Relaxed structures: Pb2MoWO8

In Pb2MoWO8, a fraction x of the Pb atoms was replaced by Ba. Every composition used one cell of 12 atoms with 2 of these sites, and the atoms and the lattice relaxed.

Pb2MoWO8 (I-4), relaxed in LDA+U (VASP):
{"group": "I-4", "cell": {"a": 5.402, "c": 11.654}, "sites": [["Mo", "2a", 0, 0, 0], ["O", "8g", 0.1512, 0.7322, 0.3351], ["O", "8g", 0.1516, 0.2293, 0.9152], ["Pb", "2b", 0, 0, 0.5], ["Pb", "2d", 0, 0.5, 0.75], ["W", "2c", 0, 0.5, 0.25]]}

Pb2MoWO8 (I-4), relaxed in SCAN (VASP):
{"group": "I-4", "cell": {"a": 5.429, "c": 11.929}, "sites": [["Mo", "2a", 0, 0, 0], ["O", "8g", 0.1429, 0.2322, 0.9177], ["O", "8g", 0.1432, 0.7346, 0.3329], ["Pb", "2b", 0, 0, 0.5], ["Pb", "2d", 0, 0.5, 0.75], ["W", "2c", 0, 0.5, 0.25]]}

Pb2MoWO8 (I-4), relaxed in BLYP (SIESTA):
{"group": "I-4", "cell": {"a": 5.602, "c": 12.572}, "sites": [["Mo", "2a", 0, 0, 0], ["O", "8g", 0.1343, 0.7354, 0.3298], ["O", "8g", 0.1344, 0.2337, 0.9206], ["Pb", "2b", 0, 0, 0.5], ["Pb", "2d", 0, 0.5, 0.75], ["W", "2c", 0, 0.5, 0.25]]}

BaPbMoWO8 (I-4), relaxed in PBEsol (Quantum ESPRESSO):
{"group": "I-4", "cell": {"a": 5.525, "c": 12.274}, "sites": [["Ba", "2b", 0, 0, 0.5], ["Mo", "2a", 0, 0, 0], ["O", "8g", 0.1272, 0.2332, 0.9183], ["O", "8g", 0.1437, 0.7305, 0.3301], ["Pb", "2d", 0, 0.5, 0.75], ["W", "2c", 0, 0.5, 0.25]]}

BaPbMoWO8 (I-4), relaxed in LDA+U (VASP):
{"group": "I-4", "cell": {"a": 5.481, "c": 11.94}, "sites": [["Ba", "2b", 0, 0, 0.5], ["Mo", "2a", 0, 0, 0], ["O", "8g", 0.1363, 0.2314, 0.916], ["O", "8g", 0.1516, 0.7272, 0.3324], ["Pb", "2d", 0, 0.5, 0.75], ["W", "2c", 0, 0.5, 0.25]]}

BaPbMoWO8 (I-4), relaxed in SCAN (VASP):
{"group": "I-4", "cell": {"a": 5.53, "c": 12.259}, "sites": [["Ba", "2b", 0, 0, 0.5], ["Mo", "2a", 0, 0, 0], ["O", "8g", 0.125, 0.2336, 0.9184], ["O", "8g", 0.1436, 0.7289, 0.3299], ["Pb", "2d", 0, 0.5, 0.75], ["W", "2c", 0, 0.5, 0.25]]}

BaPbMoWO8 (I-4), relaxed in BLYP (SIESTA):
{"group": "I-4", "cell": {"a": 5.681, "c": 12.87}, "sites": [["Ba", "2b", 0, 0, 0.5], ["Mo", "2a", 0, 0, 0], ["O", "8g", 0.1196, 0.2353, 0.9213], ["O", "8g", 0.1323, 0.7322, 0.3276], ["Pb", "2d", 0, 0.5, 0.75], ["W", "2c", 0, 0.5, 0.25]]}

Ba2MoWO8 (I-4), relaxed in r2SCAN (VASP):
{"group": "I-4", "cell": {"a": 5.637, "c": 12.694}, "sites": [["Ba", "2b", 0, 0, 0.5], ["Ba", "2d", 0, 0.5, 0.75], ["Mo", "2a", 0, 0, 0], ["O", "8g", 0.1244, 0.2298, 0.9218], ["O", "8g", 0.1247, 0.7328, 0.3288], ["W", "2c", 0, 0.5, 0.25]]}

Ba2MoWO8 (I-4), relaxed in LDA+U (VASP):
{"group": "I-4", "cell": {"a": 5.549, "c": 12.272}, "sites": [["Ba", "2b", 0, 0, 0.5], ["Ba", "2d", 0, 0.5, 0.75], ["Mo", "2a", 0, 0, 0], ["O", "8g", 0.1359, 0.7307, 0.3314], ["O", "8g", 0.136, 0.228, 0.9189], ["W", "2c", 0, 0.5, 0.25]]}

Ba2MoWO8 (I-4), relaxed in SCAN (VASP):
{"group": "I-4", "cell": {"a": 5.616, "c": 12.669}, "sites": [["Ba", "2b", 0, 0, 0.5], ["Ba", "2d", 0, 0.5, 0.75], ["Mo", "2a", 0, 0, 0], ["O", "8g", 0.1243, 0.2299, 0.9218], ["O", "8g", 0.1248, 0.7323, 0.3288], ["W", "2c", 0, 0.5, 0.25]]}

Ba2MoWO8 (I-4), relaxed in BLYP (SIESTA):
{"group": "I-4", "cell": {"a": 5.753, "c": 13.18}, "sites": [["Ba", "2b", 0, 0, 0.5], ["Ba", "2d", 0, 0.5, 0.75], ["Mo", "2a", 0, 0, 0], ["O", "8g", 0.1168, 0.2334, 0.9237], ["O", "8g", 0.1169, 0.7351, 0.3266], ["W", "2c", 0, 0.5, 0.25]]}
